Relaxed structures: MnO2

In MnO2, one Mn atom in 8 was replaced by Cr, Fe or Sb. All runs used one cell of 24 atoms, in which the atoms and the lattice relaxed.

MnO2 (Fd-3m), spin-polarized, not the ground state, relaxed in r2SCAN:
{"group": "Fd-3m", "origin": 2, "cell": {"a": 8.033}, "sites": [["Mn", "16d", 0, 0, 0.5], ["O", "32e", 0.0141, 0.0141, 0.7359]]}

MnO2 (Fd-3m), spin-polarized, not the ground state, relaxed in r2SCAN+rVV10:
{"group": "Fd-3m", "origin": 2, "cell": {"a": 7.998}, "sites": [["Mn", "16d", 0, 0, 0.5], ["O", "32e", 0.0134, 0.0134, 0.7366]]}

MnO2 (started in Fd-3m), spin-polarized, not the ground state, relaxed in r2SCANh:
{"group": "I4_1/amd", "origin": 2, "cell": {"a": 5.663, "c": 8.012}, "sites": [["Mn", "8c", 0, 0, 0], ["O", "16h", 0, 0.0287, 0.7644]]}

Cr substituting for Mn in MnO2 (Fd-3m), 1 in 8, spin-polarized, not the ground state, relaxed in r2SCAN:
{"group": "P2/m", "cell": {"a": 5.697, "b": 5.686, "c": 8.055, "beta": 90.21}, "sites": [["Cr", "1g", 0.5, 0, 0.5], ["Mn", "1b", 0, 0.5, 0], ["Mn", "1c", 0, 0, 0.5], ["Mn", "1e", 0.5, 0.5, 0], ["Mn", "4o", 0.249, 0.2503, 0.7509], ["O", "2m", 0.0277, 0, 0.7356], ["O", "2m", 0.4681, 0, 0.7373], ["O", "2n", 0.0273, 0.5, 0.7649], ["O", "2n", 0.4699, 0.5, 0.7649], ["O", "4o", 0.2482, 0.2212, 0.5161], ["O", "4o", 0.2498, 0.2787, 0.9863]]}

Cr substituting for Mn in MnO2 (Fd-3m), 1 in 8, spin-polarized, not the ground state, relaxed in PBEsol:
{"group": "P2/m", "cell": {"a": 5.68, "b": 5.668, "c": 8.03, "beta": 90.24}, "sites": [["Cr", "1g", 0.5, 0, 0.5], ["Mn", "1b", 0, 0.5, 0], ["Mn", "1c", 0, 0, 0.5], ["Mn", "1e", 0.5, 0.5, 0], ["Mn", "4o", 0.2487, 0.2503, 0.751], ["O", "2m", 0.027, 0, 0.7359], ["O", "2m", 0.4677, 0, 0.7372], ["O", "2n", 0.0267, 0.5, 0.7647], ["O", "2n", 0.4698, 0.5, 0.7648], ["O", "4o", 0.2486, 0.2208, 0.5161], ["O", "4o", 0.2498, 0.2785, 0.9864]]}

Cr substituting for Mn in MnO2 (Fd-3m), 1 in 8, spin-polarized, not the ground state, relaxed in r2SCAN+rVV10:
{"group": "P2/m", "cell": {"a": 5.671, "b": 5.662, "c": 8.019, "beta": 90.23}, "sites": [["Cr", "1g", 0.5, 0, 0.5], ["Mn", "1b", 0, 0.5, 0], ["Mn", "1c", 0, 0, 0.5], ["Mn", "1e", 0.5, 0.5, 0], ["Mn", "4o", 0.2489, 0.2504, 0.7509], ["O", "2m", 0.0263, 0, 0.7363], ["O", "2m", 0.4695, 0, 0.7379], ["O", "2n", 0.0258, 0.5, 0.7642], ["O", "2n", 0.4712, 0.5, 0.7642], ["O", "4o", 0.2481, 0.2226, 0.5154], ["O", "4o", 0.2498, 0.2774, 0.9869]]}

Cr substituting for Mn in MnO2 (Fd-3m), 1 in 8, spin-polarized, not the ground state, relaxed in r2SCANh:
{"group": "P2/m", "cell": {"a": 5.681, "b": 5.67, "c": 8.027, "beta": 90.17}, "sites": [["Cr", "1g", 0.5, 0, 0.5], ["Mn", "1b", 0, 0.5, 0], ["Mn", "1c", 0, 0, 0.5], ["Mn", "1e", 0.5, 0.5, 0], ["Mn", "4o", 0.249, 0.2504, 0.7507], ["O", "2m", 0.0285, 0, 0.7354], ["O", "2m", 0.4681, 0, 0.7367], ["O", "2n", 0.0279, 0.5, 0.765], ["O", "2n", 0.4695, 0.5, 0.7649], ["O", "4o", 0.2481, 0.221, 0.516], ["O", "4o", 0.2498, 0.2792, 0.986]]}

Fe substituting for Mn in MnO2 (Fd-3m), 1 in 8, spin-polarized, not the ground state, relaxed in r2SCAN:
{"group": "P2/m", "cell": {"a": 5.655, "b": 5.683, "c": 8.02, "beta": 90.32}, "sites": [["Fe", "1d", 0.5, 0, 0], ["Mn", "1a", 0, 0, 0], ["Mn", "1f", 0, 0.5, 0.5], ["Mn", "1h", 0.5, 0.5, 0.5], ["Mn", "4o", 0.2516, 0.2503, 0.7511], ["O", "2m", 0.0291, 0, 0.764], ["O", "2m", 0.4746, 0, 0.7674], ["O", "2n", 0.029, 0.5, 0.7364], ["O", "2n", 0.4742, 0.5, 0.7365], ["O", "4o", 0.2502, 0.2779, 0.5145], ["O", "4o", 0.2512, 0.2215, 0.9859]]}

Fe substituting for Mn in MnO2 (Fd-3m), 1 in 8, spin-polarized, not the ground state, relaxed in PBEsol:
{"group": "P2/m", "cell": {"a": 5.631, "b": 5.669, "c": 7.983, "beta": 90.53}, "sites": [["Fe", "1d", 0.5, 0, 0], ["Mn", "1a", 0, 0, 0], ["Mn", "1f", 0, 0.5, 0.5], ["Mn", "1h", 0.5, 0.5, 0.5], ["Mn", "4o", 0.2531, 0.2504, 0.7511], ["O", "2m", 0.0308, 0, 0.7637], ["O", "2m", 0.4755, 0, 0.7659], ["O", "2n", 0.0299, 0.5, 0.7369], ["O", "2n", 0.476, 0.5, 0.737], ["O", "4o", 0.2502, 0.2776, 0.5146], ["O", "4o", 0.253, 0.2205, 0.9881]]}

Fe substituting for Mn in MnO2 (Fd-3m), 1 in 8, spin-polarized, not the ground state, relaxed in r2SCAN+rVV10:
{"group": "P2/m", "cell": {"a": 5.63, "b": 5.658, "c": 7.986, "beta": 90.33}, "sites": [["Fe", "1d", 0.5, 0, 0], ["Mn", "1a", 0, 0, 0], ["Mn", "1f", 0, 0.5, 0.5], ["Mn", "1h", 0.5, 0.5, 0.5], ["Mn", "4o", 0.2517, 0.2503, 0.751], ["O", "2m", 0.0278, 0, 0.7634], ["O", "2m", 0.4761, 0, 0.7667], ["O", "2n", 0.0277, 0.5, 0.737], ["O", "2n", 0.4756, 0.5, 0.7372], ["O", "4o", 0.2502, 0.2765, 0.5138], ["O", "4o", 0.2513, 0.223, 0.9866]]}

Fe substituting for Mn in MnO2 (Fd-3m), 1 in 8, spin-polarized, not the ground state, relaxed in r2SCANh:
{"group": "P2/m", "cell": {"a": 5.646, "b": 5.667, "c": 7.994, "beta": 90.3}, "sites": [["Fe", "1d", 0.5, 0, 0], ["Mn", "1a", 0, 0, 0], ["Mn", "1f", 0, 0.5, 0.5], ["Mn", "1h", 0.5, 0.5, 0.5], ["Mn", "4o", 0.2514, 0.2503, 0.7511], ["O", "2m", 0.0297, 0, 0.764], ["O", "2m", 0.4738, 0, 0.7677], ["O", "2n", 0.0296, 0.5, 0.7362], ["O", "2n", 0.4733, 0.5, 0.7364], ["O", "4o", 0.2502, 0.2785, 0.5146], ["O", "4o", 0.2508, 0.2209, 0.9858]]}

Sb substituting for Mn in MnO2 (Fd-3m), 1 in 8, spin-polarized, not the ground state, relaxed in r2SCAN:
{"group": "P2/m", "cell": {"a": 5.824, "b": 5.684, "c": 8.096, "beta": 91.82}, "sites": [["Mn", "1b", 0, 0.5, 0], ["Mn", "1c", 0, 0, 0.5], ["Mn", "1e", 0.5, 0.5, 0], ["Mn", "4o", 0.2393, 0.2528, 0.7578], ["O", "2m", 0.0259, 0, 0.7344], ["O", "2m", 0.4637, 0, 0.7456], ["O", "2n", 0.0248, 0.5, 0.7655], ["O", "2n", 0.4569, 0.5, 0.7665], ["O", "4o", 0.2395, 0.2283, 0.5154], ["O", "4o", 0.2489, 0.2803, 0.9876], ["Sb", "1g", 0.5, 0, 0.5]]}

Sb substituting for Mn in MnO2 (Fd-3m), 1 in 8, spin-polarized, not the ground state, relaxed in PBEsol:
{"group": "P2/m", "cell": {"a": 5.828, "b": 5.66, "c": 8.089, "beta": 92.12}, "sites": [["Mn", "1b", 0, 0.5, 0], ["Mn", "1c", 0, 0, 0.5], ["Mn", "1e", 0.5, 0.5, 0], ["Mn", "4o", 0.2378, 0.2519, 0.7577], ["O", "2m", 0.0245, 0, 0.7345], ["O", "2m", 0.4609, 0, 0.749], ["O", "2n", 0.0234, 0.5, 0.7662], ["O", "2n", 0.4556, 0.5, 0.7673], ["O", "4o", 0.2366, 0.2304, 0.5167], ["O", "4o", 0.2488, 0.2804, 0.9879], ["Sb", "1g", 0.5, 0, 0.5]]}

Sb substituting for Mn in MnO2 (Fd-3m), 1 in 8, spin-polarized, not the ground state, relaxed in r2SCAN+rVV10:
{"group": "P2/m", "cell": {"a": 5.801, "b": 5.658, "c": 8.06, "beta": 91.87}, "sites": [["Mn", "1b", 0, 0.5, 0], ["Mn", "1c", 0, 0, 0.5], ["Mn", "1e", 0.5, 0.5, 0], ["Mn", "4o", 0.239, 0.2526, 0.7578], ["O", "2m", 0.0243, 0, 0.7351], ["O", "2m", 0.4646, 0, 0.7466], ["O", "2n", 0.0233, 0.5, 0.7649], ["O", "2n", 0.4579, 0.5, 0.7659], ["O", "4o", 0.2393, 0.2297, 0.5149], ["O", "4o", 0.2489, 0.2791, 0.9884], ["Sb", "1g", 0.5, 0, 0.5]]}
